Relaxed structures: Mg2Si

In Mg2Si, one Mg atom in 32 (13-fold site) was replaced by Ca or Cd. All runs used one cell of 48 atoms, in which the atoms and the lattice relaxed.

Ca substituting for Mg (13-fold site) in Mg2Si (Pnma), 1 in 32, relaxed in r2SCAN:
48
Lattice="-7.008 0 7.9994 7.0418 0 8.0286 7.0249 8.4212 0.0146" pbc="T T T"
Mg 4.51 5.235 0.505
Mg 6.812 7.337 1.35
Mg 3.28 3.174 2.675
Si -1.732 1.053 3.035
Si 5.293 5.24 3.018
Mg 0.957 1.053 3.516
Mg -1.004 3.186 4.486
Mg 6.082 3.152 4.505
Mg 6.021 7.34 4.501
Si 1.677 3.21 5.002
Si 8.701 7.317 5.017
Mg -3.279 1.053 5.333
Mg 3.74 5.234 5.33
Ca 3.706 1.053 5.469
Mg 0.222 1.053 6.682
Mg 0.231 5.261 6.688
Mg 7.256 5.265 6.703
Si -1.765 3.146 7.008
Si 5.26 7.381 7.023
Si 5.292 3.186 7.057
Mg 2.539 3.214 7.549
Mg 2.545 7.37 7.52
Mg 9.564 7.312 7.564
Mg -2.527 1.053 8.488
Mg 4.527 5.292 8.519
Mg 4.561 1.053 8.563
Si -5.241 1.053 8.996
Si 1.845 1.053 8.958
Si 8.826 5.25 9.031
Si 1.801 5.276 9.017
Mg -0.212 3.114 9.331
Mg 6.813 7.413 9.346
Mg 6.829 3.19 9.364
Mg 3.333 3.185 10.699
Mg 10.357 7.342 10.714
Mg 3.297 7.353 10.689
Si -1.66 1.053 10.973
Si 5.31 5.287 11.032
Mg 1.054 1.053 11.504
Mg 0.987 5.239 11.524
Mg 8.012 5.287 11.539
Mg 6.099 7.374 12.519
Si 1.782 3.155 13.01
Si 8.807 7.371 13.025
Mg 3.757 5.292 13.344
Mg 0.267 1.053 14.698
Si 5.309 7.34 15.071
Mg 2.562 3.156 15.534

Ca substituting for Mg (13-fold site) in Mg2Si (Pnma), 1 in 32, relaxed in PBEsol:
48
Lattice="-6.972 0 8.0048 7.0022 0 8.031 6.9871 8.3856 0.0131" pbc="T T T"
Mg 4.488 5.213 0.493
Si 1.755 1.048 1.015
Mg 6.768 7.309 1.357
Mg 3.263 3.15 2.677
Si -1.726 1.048 3.016
Si 5.266 5.218 2.997
Mg 0.958 1.048 3.528
Mg 6.042 3.14 4.497
Mg -1.005 3.172 4.475
Mg 5.982 7.31 4.489
Si 1.668 3.192 5.025
Si 1.754 7.339 5.019
Si 8.655 7.29 5.038
Mg -3.258 1.048 5.342
Mg 3.725 5.216 5.337
Ca 3.693 1.048 5.464
Mg 0.226 1.048 6.68
Mg 0.233 5.241 6.685
Mg 7.22 5.241 6.698
Si -1.755 3.134 6.99
Si 5.261 3.171 7.04
Si 5.232 7.348 7.003
Mg 2.524 7.34 7.536
Mg 2.523 3.196 7.558
Mg 9.51 7.286 7.571
Mg -2.508 1.048 8.483
Mg 4.503 5.269 8.511
Mg 4.536 1.048 8.551
Si 1.826 1.048 8.988
Si 1.789 5.254 9.039
Si 8.776 5.228 9.053
Mg -0.211 3.112 9.339
Mg 6.783 3.173 9.375
Mg 6.776 7.37 9.352
Mg 3.304 3.169 10.695
Mg 3.278 7.332 10.695
Mg 10.291 7.313 10.709
Si -1.665 1.048 10.968
Si 5.281 5.264 11.014
Mg 1.045 1.048 11.523
Mg 0.988 5.219 11.541
Mg 7.975 5.263 11.554
Mg 6.057 7.342 12.515
Si 1.769 3.143 13.037
Mg 3.74 5.266 13.355
Mg 0.265 1.048 14.699
Si 5.276 7.311 15.058
Mg 2.539 3.142 15.553

Cd substituting for Mg (13-fold site) in Mg2Si (Pnma), 1 in 32, relaxed in r2SCAN:
48
Lattice="-6.9968 0 7.9848 7.016 0 8.0012 7.0064 8.3934 0.0082" pbc="T T T"
Mg 4.485 5.244 0.506
Mg 6.788 7.336 1.353
Mg 3.259 3.169 2.66
Si -1.732 1.049 2.989
Si 5.272 5.232 3.024
Mg 0.964 1.049 3.522
Mg -0.992 3.147 4.485
Mg 6.029 3.133 4.506
Mg 6.014 7.345 4.494
Si 1.711 3.165 4.997
Si 8.717 7.326 5.005
Cd 3.706 1.049 5.191
Mg -3.273 1.049 5.319
Mg 3.732 5.255 5.34
Mg 0.221 1.049 6.669
Mg 0.234 5.231 6.677
Mg 7.24 5.261 6.686
Si -1.776 3.151 7
Si 5.281 3.173 7.029
Si 5.231 7.341 7.008
Mg 2.557 3.129 7.488
Mg 2.525 7.337 7.516
Mg 9.564 7.362 7.496
Mg -2.525 1.049 8.471
Mg 4.508 1.049 8.454
Mg 4.494 5.248 8.499
Si -5.215 1.049 9.002
Si 1.785 1.049 8.984
Si 1.789 5.227 8.995
Si 8.795 5.264 9.004
Mg -0.212 3.144 9.318
Mg 6.797 3.156 9.346
Mg 6.794 7.348 9.326
Mg 3.291 3.145 10.655
Mg 3.269 7.323 10.653
Mg 10.297 7.347 10.664
Si -1.657 1.049 10.946
Si 5.281 5.26 11.017
Mg 1.016 1.049 11.505
Mg 0.986 5.228 11.504
Mg 7.992 5.263 11.512
Mg 6.038 7.359 12.499
Si 1.751 3.142 12.993
Si 8.757 7.35 13.001
Mg 3.742 5.236 13.333
Mg 0.257 1.049 14.675
Si 5.291 7.318 15.022
Mg 2.535 3.154 15.509

Cd substituting for Mg (13-fold site) in Mg2Si (Pnma), 1 in 32, relaxed in PBEsol:
48
Lattice="-6.9573 0 7.9966 6.9782 0 8.0148 6.9677 8.3539 0.0091" pbc="T T T"
Mg 4.463 5.219 0.498
Si 1.77 1.044 1.036
Mg 6.747 7.304 1.356
Mg 3.245 3.143 2.668
Si 5.241 5.209 3.009
Mg 0.972 1.044 3.538
Mg -0.988 3.131 4.481
Mg 5.986 3.117 4.502
Mg 5.979 7.311 4.49
Si 1.709 3.146 5.025
Si 8.676 7.297 5.034
Cd 3.706 1.044 5.234
Mg -3.251 1.044 5.33
Mg 3.715 5.227 5.352
Mg 0.23 1.044 6.675
Mg 0.239 5.205 6.681
Mg 7.207 5.238 6.69
Si -1.764 3.136 6.99
Si 5.25 3.156 7.018
Si 5.203 7.307 6.999
Mg 2.539 3.113 7.51
Mg 2.506 7.303 7.538
Mg 9.506 7.33 7.519
Mg -2.504 1.044 8.473
Mg 4.486 1.044 8.459
Mg 4.474 5.224 8.503
Si 1.774 1.044 9.021
Si 1.778 5.203 9.027
Si 8.746 5.24 9.036
Mg -0.213 3.132 9.333
Mg 6.755 7.31 9.342
Mg 6.757 3.138 9.361
Mg 3.27 3.13 10.671
Mg 3.255 7.3 10.673
Mg 10.237 7.312 10.68
Si -1.659 1.044 10.95
Si 5.257 1.044 10.986
Si 5.252 5.233 11.014
Mg 1.011 1.044 11.533
Mg 0.987 5.207 11.531
Mg 7.955 5.235 11.54
Mg 5.996 7.325 12.508
Si 1.739 3.128 13.033
Si 8.707 7.314 13.042
Mg 3.726 5.215 13.357
Mg 0.257 1.044 14.693
Si 5.261 7.286 15.024
Mg 2.516 3.139 15.543
